Relaxed structures: Be

One point defect at a time was put into pure Be: Be vacancy; B interstitial. The perfect cell has 72 atoms. Its lattice was held, and the atoms relaxed.

A neutral Be vacancy in Be (P63/mmc), 72-atom cell, relaxed in PBEsol:
{"group": "R3m", "cell": {"a": 13.556, "c": 10.643}, "sites": [["Be", "3a", 0, 0, 0.5252], ["Be", "3a", 0, 0, 0.8637], ["Be", "9b", 0.0003, 0.5001, 0.861], ["Be", "9b", 0.0008, 0.5004, 0.1943], ["Be", "9b", 0.1096, 0.2192, 0.3602], ["Be", "9b", 0.1096, 0.2193, 0.0284], ["Be", "9b", 0.1099, 0.055, 0.0299], ["Be", "9b", 0.1101, 0.055, 0.359], ["Be", "9b", 0.1109, 0.0555, 0.6945], ["Be", "9b", 0.111, 0.222, 0.6947], ["Be", "9b", 0.1668, 0.3337, 0.8615], ["Be", "18c", 0, 0.3329, 0.1944], ["Be", "18c", 0.0005, 0.1665, 0.1944], ["Be", "18c", 0.111, 0.3884, 0.361], ["Be", "18c", 0.1112, 0.3888, 0.0276], ["Be", "18c", 0.1116, 0.3892, 0.6947], ["Be", "18c", 0.1668, 0.4995, 0.1944], ["Be", "18c", 0.1669, 0.4995, 0.5279]]}

A neutral B interstitial in Be (P63/mmc), 72-atom cell, relaxed in PBEsol:
{"group": "R3m", "cell": {"a": 13.556, "c": 10.643}, "sites": [["B", "3a", 0, 0, 0.0803], ["Be", "9b", 0.0551, 0.1102, 0.7559], ["Be", "9b", 0.056, 0.112, 0.4138], ["Be", "9b", 0.0743, 0.1486, 0.0825], ["Be", "9b", 0.0948, 0.5474, 0.5806], ["Be", "9b", 0.1001, 0.55, 0.9194], ["Be", "9b", 0.107, 0.0535, 0.2356], ["Be", "9b", 0.1091, 0.0546, 0.9308], ["Be", "9b", 0.1093, 0.0546, 0.5851], ["Be", "9b", 0.1105, 0.5553, 0.2524], ["Be", "9b", 0.2161, 0.4321, 0.7511], ["Be", "9b", 0.2176, 0.1088, 0.4164], ["Be", "9b", 0.2195, 0.1097, 0.7529], ["Be", "18c", 0.0443, 0.4365, 0.7497], ["Be", "18c", 0.0528, 0.2751, 0.7508], ["Be", "18c", 0.0539, 0.4457, 0.0851], ["Be", "18c", 0.1113, 0.391, 0.5862], ["Be", "18c", 0.112, 0.3966, 0.9148], ["Be", "18c", 0.1137, 0.3932, 0.2515]]}
